Relaxed structures: GeSi3

One point defect at a time was put into GeSi3: Si vacancy (site 1 of 9); Si vacancy (site 3 of 9). The perfect cell has 24 atoms. Its lattice was held, and the atoms relaxed.

GeSi3 (Pm), relaxed in r2SCAN (VASP):
{"group": "Pm", "cell": {"a": 6.722, "b": 3.884, "c": 9.507, "beta": 90.02}, "sites": [["Ge", "1a", 0.0008, 0, 0.7498], ["Ge", "1a", 0.6665, 0, 0.0843], ["Ge", "1b", 0.4995, 0.5, 0.4992], ["Si", "1a", 0.0005, 0, 0.497], ["Si", "1a", 0.3292, 0, 0.1671], ["Si", "1a", 0.3295, 0, 0.4142], ["Si", "1a", 0.6635, 0, 0.8322], ["Si", "1b", 0.1668, 0.5, 0.084], ["Si", "1b", 0.1698, 0.5, 0.836], ["Si", "1b", 0.4993, 0.5, 0.7524], ["Si", "1b", 0.8373, 0.5, 0.4156], ["Si", "1b", 0.8373, 0.5, 0.1682]]}

A neutral Si vacancy (site 1 of 9) in GeSi3 (Pm), 24-atom cell, relaxed in r2SCAN (VASP):
23
Lattice="-6.7225 -3.884 -0.0015 6.7225 -3.884 0.0015 0.0021 3.884 9.5074" pbc="T T T"
Si -1.099 -5.826 0.837
Ge -4.461 -3.886 0.756
Ge 2.261 -3.882 0.758
Si -1.12 -1.942 0.786
Si 1.14 -5.826 1.634
Si -2.214 -3.867 1.608
Si 4.509 -3.901 1.609
Si 1.103 -1.942 1.566
Si 1.094 -1.942 3.927
Si -2.262 -3.815 3.981
Si -5.58 -1.942 4.01
Si -2.262 -0.069 3.981
Si -0.024 -3.886 4.679
Ge 3.377 -1.942 4.686
Si -0.024 0.002 4.679
Ge -3.388 -1.942 5.069
Ge -0.021 -3.894 7.076
Si 3.385 -1.942 7.078
Ge -0.021 0.01 7.076
Si 2.232 -0.068 7.861
Si -4.49 0.068 7.859
Si -1.146 1.942 7.935
Si -1.058 -1.942 7.975

A neutral Si vacancy (site 1 of 9) in GeSi3 (Pm), 24-atom cell, relaxed in PBEsol (GPAW):
23
Lattice="-6.7298 -3.8896 -0.002 6.7298 -3.8896 0.002 0.0028 3.8896 9.5188" pbc="T T T"
Ge -4.451 -3.912 0.716
Ge 2.279 -3.868 0.718
Si -1.118 -1.945 0.786
Si -1.106 -5.834 0.861
Si 1.16 -5.834 1.588
Si -2.219 -3.863 1.63
Si 4.511 -3.917 1.632
Si 1.107 -1.945 1.568
Si 1.09 -1.945 3.933
Si -2.286 -3.802 4.016
Si -5.613 -1.945 3.996
Si -2.286 -0.088 4.016
Si -0.038 -3.885 4.691
Ge 3.378 -1.945 4.704
Si -0.038 -0.005 4.691
Ge -3.45 -1.945 5.157
Ge -0.001 -3.887 7.105
Si 3.385 -1.945 7.105
Ge -0.001 -0.002 7.105
Si -4.414 -0.038 7.798
Si 2.315 0.038 7.8
Si -1.141 1.945 7.938
Si -1.138 -1.945 7.986

A neutral Si vacancy (site 3 of 9) in GeSi3 (Pm), 24-atom cell, relaxed in r2SCAN (VASP):
23
Lattice="-6.7225 -3.884 -0.0015 6.7225 -3.884 0.0015 0.0021 3.884 9.5074" pbc="T T T"
Si -1.095 -5.826 0.566
Ge -4.458 -3.881 0.836
Ge 2.265 -3.887 0.837
Si -1.118 -1.942 0.829
Si 1.05 -5.826 1.547
Si -2.167 -3.932 1.542
Si 4.555 -3.836 1.544
Si 1.103 -1.942 1.614
Si -2.199 -3.901 3.917
Si -5.67 -1.942 3.931
Si -2.199 0.017 3.917
Si 1.094 -1.942 3.972
Ge -3.369 -1.942 4.695
Si -0.01 -3.872 4.774
Ge 3.372 -1.942 4.751
Si -0.01 -0.012 4.774
Si -3.497 -1.942 7.108
Ge -0.008 -3.853 7.208
Si 3.39 -1.942 7.16
Ge -0.008 -0.03 7.208
Si -4.447 0.021 7.952
Si 2.276 -0.021 7.954
Si -1.132 1.942 7.991

A neutral Si vacancy (site 3 of 9) in GeSi3 (Pm), 24-atom cell, relaxed in PBEsol (GPAW):
23
Lattice="-6.7298 -3.8896 -0.002 6.7298 -3.8896 0.002 0.0028 3.8896 9.5188" pbc="T T T"
Si -1.073 -5.834 0.499
Ge -4.455 -3.886 0.837
Ge 2.275 -3.893 0.839
Si -1.116 -1.945 0.823
Si -2.152 -3.949 1.523
Si 4.578 -3.83 1.525
Si 1.049 -5.834 1.559
Si 1.104 -1.945 1.616
Si -2.192 -3.913 3.907
Si -2.192 0.023 3.907
Si -5.696 -1.945 3.963
Si 1.092 -1.945 3.978
Ge -3.371 -1.945 4.682
Si -0.017 -3.866 4.805
Ge 3.376 -1.945 4.759
Si -0.017 -0.024 4.805
Si -3.46 -1.945 7.118
Si 3.401 -1.945 7.178
Ge -0.056 -3.777 7.262
Ge -0.056 -0.113 7.262
Si -4.459 0.021 7.951
Si 2.27 -0.021 7.953
Si -1.119 1.945 7.992
